Relaxed structures: TiAl

In TiAl, a fraction x of the Ti atoms was replaced by Nb. Every composition used one cell of 8 atoms with 4 of these sites, and the atoms and the lattice relaxed.

TiAl (Pnma), relaxed in r2SCAN-L (VASP):
{"group": "Pnma", "cell": {"a": 5.22, "b": 4.483, "c": 5.439}, "sites": [["Al", "4c", 0.0846, 0.25, 0.3728], ["Ti", "4c", 0.1193, 0.25, 0.8734]]}

TiAl (Pnma), relaxed in HSE12s (our DFT code):
{"group": "Pnma", "cell": {"a": 5.202, "b": 4.497, "c": 5.43}, "sites": [["Al", "4c", 0.0861, 0.25, 0.3717], ["Ti", "4c", 0.1198, 0.25, 0.8717]]}

TiAl (Pnma), relaxed in HSE06 (our DFT code):
{"group": "Pnma", "cell": {"a": 5.212, "b": 4.5, "c": 5.435}, "sites": [["Al", "4c", 0.0864, 0.25, 0.3717], ["Ti", "4c", 0.1194, 0.25, 0.8721]]}

Ti3NbAl4 (Pm), relaxed in PBEsol (our DFT code):
{"group": "Pm", "cell": {"a": 5.183, "b": 4.536, "c": 5.436, "beta": 90.24}, "sites": [["Al", "1a", 0.4104, 0, 0.1218], ["Al", "1a", 0.9128, 0, 0.3714], ["Al", "1b", 0.0925, 0.5, 0.6315], ["Al", "1b", 0.5855, 0.5, 0.8764], ["Nb", "1b", 0.6153, 0.5, 0.3802], ["Ti", "1a", 0.387, 0, 0.6187], ["Ti", "1a", 0.8821, 0, 0.8689], ["Ti", "1b", 0.1145, 0.5, 0.1311]]}

Ti3NbAl4 (Pm), relaxed in r2SCAN-L (VASP):
{"group": "Pm", "cell": {"a": 5.198, "b": 4.551, "c": 5.448, "beta": 90.01}, "sites": [["Al", "1a", 0.4114, 0, 0.1237], ["Al", "1a", 0.9155, 0, 0.3727], ["Al", "1b", 0.0912, 0.5, 0.6293], ["Al", "1b", 0.5836, 0.5, 0.8752], ["Nb", "1b", 0.617, 0.5, 0.3786], ["Ti", "1a", 0.3852, 0, 0.6212], ["Ti", "1a", 0.8805, 0, 0.8696], ["Ti", "1b", 0.1155, 0.5, 0.1296]]}

Ti3NbAl4 (Pm), relaxed in HSE06 (our DFT code):
{"group": "Pm", "cell": {"a": 5.195, "b": 4.556, "c": 5.439, "beta": 90.07}, "sites": [["Al", "1a", 0.4117, 0, 0.1235], ["Al", "1a", 0.9139, 0, 0.3715], ["Al", "1b", 0.0911, 0.5, 0.6317], ["Al", "1b", 0.585, 0.5, 0.8749], ["Nb", "1b", 0.6173, 0.5, 0.3777], ["Ti", "1a", 0.3852, 0, 0.6211], ["Ti", "1a", 0.8798, 0, 0.8678], ["Ti", "1b", 0.116, 0.5, 0.1317]]}

TiNbAl2 (Pmn21), relaxed in PBEsol (our DFT code):
{"group": "Pmn2_1", "cell": {"a": 4.558, "b": 5.196, "c": 5.441}, "sites": [["Al", "2a", 0, 0.3452, 0.1238], ["Al", "2a", 0, 0.8363, 0.3773], ["Nb", "2a", 0, 0.8651, 0.8781], ["Ti", "2a", 0, 0.3592, 0.6208]]}

TiNbAl2 (Pmn21), relaxed in r2SCAN-L (VASP):
{"group": "Pmn2_1", "cell": {"a": 4.576, "b": 5.212, "c": 5.453}, "sites": [["Al", "2a", 0, 0.3447, 0.1242], ["Al", "2a", 0, 0.834, 0.3767], ["Nb", "2a", 0, 0.8673, 0.8774], ["Ti", "2a", 0, 0.3607, 0.6216]]}

TiNbAl2 (Pmn21), relaxed in HSE12s (our DFT code):
{"group": "Pmn2_1", "cell": {"a": 4.59, "b": 5.187, "c": 5.439}, "sites": [["Al", "2a", 0, 0.3458, 0.1246], ["Al", "2a", 0, 0.8381, 0.3767], ["Nb", "2a", 0, 0.8672, 0.8769], ["Ti", "2a", 0, 0.3607, 0.6218]]}

TiNbAl2 (Pmn21), relaxed in HSE06 (our DFT code):
{"group": "Pmn2_1", "cell": {"a": 4.594, "b": 5.194, "c": 5.442}, "sites": [["Al", "2a", 0, 0.3456, 0.1245], ["Al", "2a", 0, 0.8383, 0.3768], ["Nb", "2a", 0, 0.8667, 0.877], ["Ti", "2a", 0, 0.3605, 0.6217]]}

TiNb3Al4 (Pm), relaxed in PBEsol (our DFT code):
{"group": "Pm", "cell": {"a": 5.204, "b": 4.583, "c": 5.473, "beta": 90.1}, "sites": [["Al", "1a", 0.0931, 0, 0.377], ["Al", "1a", 0.591, 0, 0.1185], ["Al", "1b", 0.4039, 0.5, 0.8811], ["Al", "1b", 0.9111, 0.5, 0.6228], ["Nb", "1a", 0.6088, 0, 0.6184], ["Nb", "1b", 0.3944, 0.5, 0.3857], ["Nb", "1b", 0.8901, 0.5, 0.1194], ["Ti", "1a", 0.1076, 0, 0.8772]]}

TiNb3Al4 (Pm), relaxed in r2SCAN-L (VASP):
{"group": "Pm", "cell": {"a": 5.224, "b": 4.603, "c": 5.484, "beta": 90.23}, "sites": [["Al", "1a", 0.0916, 0, 0.3767], ["Al", "1a", 0.5901, 0, 0.1202], ["Al", "1b", 0.4036, 0.5, 0.8797], ["Al", "1b", 0.9135, 0.5, 0.6231], ["Nb", "1a", 0.6108, 0, 0.62], ["Nb", "1b", 0.3927, 0.5, 0.3843], ["Nb", "1b", 0.888, 0.5, 0.119], ["Ti", "1a", 0.1096, 0, 0.8771]]}

TiNb3Al4 (Pm), relaxed in HSE06 (our DFT code):
{"group": "Pm", "cell": {"a": 5.221, "b": 4.603, "c": 5.471, "beta": 90.35}, "sites": [["Al", "1a", 0.0937, 0, 0.3787], ["Al", "1a", 0.5928, 0, 0.1185], ["Al", "1b", 0.4016, 0.5, 0.88], ["Al", "1b", 0.9111, 0.5, 0.6222], ["Nb", "1a", 0.6098, 0, 0.6192], ["Nb", "1b", 0.394, 0.5, 0.3841], ["Nb", "1b", 0.8881, 0.5, 0.1184], ["Ti", "1a", 0.1089, 0, 0.879]]}

NbAl (Pnma), relaxed in r2SCAN (our DFT code):
{"group": "Pnma", "cell": {"a": 5.251, "b": 4.626, "c": 5.515}, "sites": [["Al", "4c", 0.0916, 0.25, 0.3808], ["Nb", "4c", 0.1074, 0.25, 0.8835]]}

NbAl (Pnma), relaxed in PBEsol (our DFT code):
{"group": "Pnma", "cell": {"a": 5.21, "b": 4.606, "c": 5.495}, "sites": [["Al", "4c", 0.0921, 0.25, 0.3804], ["Nb", "4c", 0.106, 0.25, 0.8831]]}

NbAl (Pnma), relaxed in r2SCAN-L (VASP):
{"group": "Pnma", "cell": {"a": 5.24, "b": 4.625, "c": 5.507}, "sites": [["Al", "4c", 0.0918, 0.25, 0.3802], ["Nb", "4c", 0.1079, 0.25, 0.8831]]}

NbAl (Pnma), relaxed in HSE12s (our DFT code):
{"group": "Pnma", "cell": {"a": 5.241, "b": 4.615, "c": 5.487}, "sites": [["Al", "4c", 0.0938, 0.25, 0.3813], ["Nb", "4c", 0.1063, 0.25, 0.8839]]}

NbAl (Pnma), relaxed in HSE06 (our DFT code):
{"group": "Pnma", "cell": {"a": 5.243, "b": 4.621, "c": 5.491}, "sites": [["Al", "4c", 0.0938, 0.25, 0.3814], ["Nb", "4c", 0.106, 0.25, 0.884]]}
